Relaxed structures: K4GaBr5

Biaxial strain was applied to K4GaBr5 in the (001) plane. Positive strain is tensile. The atoms and the rest of the lattice relaxed, so that the only stress is the imposed one.

K4GaBr5 (I4), relaxed in LDA (GPAW):
{"group": "I4", "cell": {"a": 9.946, "c": 6.308}, "sites": [["Br", "2a", 0, 0, 0.0477], ["Br", "8c", 0.0968, 0.2926, 0.4984], ["Ga", "2a", 0, 0, 0.5029], ["K", "8c", 0.0982, 0.2987, 0.9985]]}

K4GaBr5 (I4), relaxed in WC (SIESTA):
{"group": "I4", "cell": {"a": 10.267, "c": 6.524}, "sites": [["Br", "2a", 0, 0, 0.0513], ["Br", "8c", 0.0957, 0.2918, 0.4985], ["Ga", "2a", 0, 0, 0.4978], ["K", "8c", 0.0987, 0.2982, 0.9987]]}

K4GaBr5 (I4), +1% biaxial strain in the (001) plane, relaxed in r2SCAN (our DFT code):
{"group": "I4", "cell": {"a": 10.454, "c": 6.566}, "sites": [["Br", "2a", 0, 0, 0.0689], ["Br", "8c", 0.0981, 0.2963, 0.4969], ["Ga", "2a", 0, 0, 0.4917], ["K", "8c", 0.1001, 0.2993, 0.9975]]}

K4GaBr5 (I4), +1% biaxial strain in the (001) plane, relaxed in PBEsol (our DFT code):
{"group": "I4", "cell": {"a": 10.327, "c": 6.484}, "sites": [["Br", "2a", 0, 0, 0.0543], ["Br", "8c", 0.096, 0.2922, 0.4986], ["Ga", "2a", 0, 0, 0.493], ["K", "8c", 0.0991, 0.2986, 0.9991]]}

K4GaBr5 (I4), +1% biaxial strain in the (001) plane, relaxed in WC (SIESTA):
{"group": "I4", "cell": {"a": 10.37, "c": 6.507}, "sites": [["Br", "2a", 0, 0, 0.0485], ["Br", "8c", 0.0954, 0.2915, 0.499], ["Ga", "2a", 0, 0, 0.4959], ["K", "8c", 0.0991, 0.2982, 0.9994]]}

K4GaBr5 (I4), +2% biaxial strain in the (001) plane, relaxed in r2SCAN (our DFT code):
{"group": "I4", "cell": {"a": 10.558, "c": 6.55}, "sites": [["Br", "2a", 0, 0, 0.0674], ["Br", "8c", 0.0983, 0.2966, 0.4973], ["Ga", "2a", 0, 0, 0.4893], ["K", "8c", 0.1005, 0.2996, 0.9981]]}

K4GaBr5 (I4), +2% biaxial strain in the (001) plane, relaxed in PBEsol (our DFT code):
{"group": "I4", "cell": {"a": 10.429, "c": 6.467}, "sites": [["Br", "2a", 0, 0, 0.0526], ["Br", "8c", 0.0957, 0.292, 0.499], ["Ga", "2a", 0, 0, 0.4913], ["K", "8c", 0.0995, 0.2985, 0.9996]]}

K4GaBr5 (I4), +2% biaxial strain in the (001) plane, relaxed in WC (SIESTA):
{"group": "I4", "cell": {"a": 10.472, "c": 6.49}, "sites": [["Br", "2a", 0, 0, 0.0462], ["Br", "8c", 0.0949, 0.2911, 0.4994], ["Ga", "2a", 0, 0, 0.4944], ["K", "8c", 0.0995, 0.298, 0.9999]]}

K4GaBr5 (I4), +3% biaxial strain in the (001) plane, relaxed in r2SCAN (our DFT code):
{"group": "I4", "cell": {"a": 10.661, "c": 6.536}, "sites": [["Br", "2a", 0, 0, 0.0666], ["Br", "8c", 0.0984, 0.2969, 0.4976], ["Ga", "2a", 0, 0, 0.4872], ["K", "8c", 0.101, 0.3, 0.9985]]}

K4GaBr5 (I4), +3% biaxial strain in the (001) plane, relaxed in PBEsol (our DFT code):
{"group": "I4", "cell": {"a": 10.531, "c": 6.45}, "sites": [["Br", "2a", 0, 0, 0.0515], ["Br", "8c", 0.0954, 0.2918, 0.4993], ["Ga", "2a", 0, 0, 0.4897], ["K", "8c", 0.1001, 0.2985, 0.9999]]}

K4GaBr5 (I4), +3% biaxial strain in the (001) plane, relaxed in LDA (GPAW):
{"group": "I4", "cell": {"a": 10.243, "c": 6.263}, "sites": [["Br", "2a", 0, 0, 0.0376], ["Br", "8c", 0.0959, 0.2918, 0.5002], ["Ga", "2a", 0, 0, 0.4972], ["K", "8c", 0.0991, 0.2985, 0.0006]]}

K4GaBr5 (I4), +3% biaxial strain in the (001) plane, relaxed in WC (SIESTA):
{"group": "I4", "cell": {"a": 10.575, "c": 6.474}, "sites": [["Br", "2a", 0, 0, 0.0456], ["Br", "8c", 0.0944, 0.2905, 0.4997], ["Ga", "2a", 0, 0, 0.493], ["K", "8c", 0.1002, 0.2978, 0.0002]]}

K4GaBr5 (I4), +3% biaxial strain in the (001) plane, other dimensions held, relaxed in r2SCAN (our DFT code):
{"group": "I4", "cell": {"a": 10.661, "c": 6.582}, "sites": [["Br", "2a", 0, 0, 0.0687], ["Br", "8c", 0.0986, 0.297, 0.4974], ["Ga", "2a", 0, 0, 0.486], ["K", "8c", 0.101, 0.3001, 0.9984]]}

K4GaBr5 (I4), +3% biaxial strain in the (001) plane, other dimensions held, relaxed in PBEsol (our DFT code):
{"group": "I4", "cell": {"a": 10.531, "c": 6.502}, "sites": [["Br", "2a", 0, 0, 0.0546], ["Br", "8c", 0.0956, 0.292, 0.499], ["Ga", "2a", 0, 0, 0.4882], ["K", "8c", 0.1001, 0.2986, 0.9998]]}

K4GaBr5 (I4), +3% biaxial strain in the (001) plane, other dimensions held, relaxed in LDA (GPAW):
{"group": "I4", "cell": {"a": 10.243, "c": 6.308}, "sites": [["Br", "2a", 0, 0, 0.0421], ["Br", "8c", 0.096, 0.292, 0.4998], ["Ga", "2a", 0, 0, 0.496], ["K", "8c", 0.0991, 0.2985, 0.0002]]}

K4GaBr5 (I4), +3% biaxial strain in the (001) plane, other dimensions held, relaxed in WC (SIESTA):
{"group": "I4", "cell": {"a": 10.575, "c": 6.525}, "sites": [["Br", "2a", 0, 0, 0.049], ["Br", "8c", 0.0946, 0.2907, 0.4993], ["Ga", "2a", 0, 0, 0.4917], ["K", "8c", 0.1002, 0.2979, 0]]}
